Relaxed structures: In2GaAs2Sb

Biaxial strain was applied to In2GaAs2Sb in the (0001) plane. Positive strain is tensile. Indices refer to the conventional cell of the ordered crystal (P-3m1). The atoms and the rest of the lattice relaxed, so that the only stress is the imposed one.

In2GaAs2Sb (P-3m1), -0.8% biaxial strain in the (0001) plane, relaxed in PBE:
{"group": "P-3m1", "cell": {"a": 3.965, "c": 10.522}, "sites": [["As", "2d", "1/3", "2/3", 0.8581], ["Ga", "1a", 0, 0, 0], ["In", "2d", "1/3", "2/3", 0.2992], ["Sb", "1b", 0, 0, 0.5]]}

In2GaAs2Sb (P-3m1), -0.8% biaxial strain in the (0001) plane, relaxed in r2SCAN:
{"group": "P-3m1", "cell": {"a": 3.936, "c": 10.325}, "sites": [["As", "2d", "1/3", "2/3", 0.8565], ["Ga", "1a", 0, 0, 0], ["In", "2d", "1/3", "2/3", 0.2994], ["Sb", "1b", 0, 0, 0.5]]}

In2GaAs2Sb (P-3m1), -1.6% biaxial strain in the (0001) plane, relaxed in PBE:
{"group": "P-3m1", "cell": {"a": 3.933, "c": 10.623}, "sites": [["As", "2d", "1/3", "2/3", 0.8584], ["Ga", "1a", 0, 0, 0], ["In", "2d", "1/3", "2/3", 0.2992], ["Sb", "1b", 0, 0, 0.5]]}

In2GaAs2Sb (P-3m1), -1.6% biaxial strain in the (0001) plane, relaxed in r2SCAN:
{"group": "P-3m1", "cell": {"a": 3.904, "c": 10.4}, "sites": [["As", "2d", "1/3", "2/3", 0.857], ["Ga", "1a", 0, 0, 0], ["In", "2d", "1/3", "2/3", 0.2993], ["Sb", "1b", 0, 0, 0.5]]}

In2GaAs2Sb (P-3m1), -2.4% biaxial strain in the (0001) plane, relaxed in PBE:
{"group": "P-3m1", "cell": {"a": 3.901, "c": 10.733}, "sites": [["As", "2d", "1/3", "2/3", 0.8587], ["Ga", "1a", 0, 0, 0], ["In", "2d", "1/3", "2/3", 0.2991], ["Sb", "1b", 0, 0, 0.5]]}

In2GaAs2Sb (P-3m1), -2.4% biaxial strain in the (0001) plane, relaxed in r2SCAN:
{"group": "P-3m1", "cell": {"a": 3.872, "c": 10.486}, "sites": [["As", "2d", "1/3", "2/3", 0.8574], ["Ga", "1a", 0, 0, 0], ["In", "2d", "1/3", "2/3", 0.2995], ["Sb", "1b", 0, 0, 0.5]]}

In2GaAs2Sb (P-3m1), -2.4% biaxial strain in the (0001) plane, other dimensions held, relaxed in PBE:
{"group": "P-3m1", "cell": {"a": 3.901, "c": 10.422}, "sites": [["As", "2d", "1/3", "2/3", 0.8585], ["Ga", "1a", 0, 0, 0], ["In", "2d", "1/3", "2/3", 0.3005], ["Sb", "1b", 0, 0, 0.5]]}

In2GaAs2Sb (P-3m1), -2.4% biaxial strain in the (0001) plane, other dimensions held, relaxed in r2SCAN:
{"group": "P-3m1", "cell": {"a": 3.872, "c": 10.251}, "sites": [["As", "2d", "1/3", "2/3", 0.8571], ["Ga", "1a", 0, 0, 0], ["In", "2d", "1/3", "2/3", 0.3003], ["Sb", "1b", 0, 0, 0.5]]}
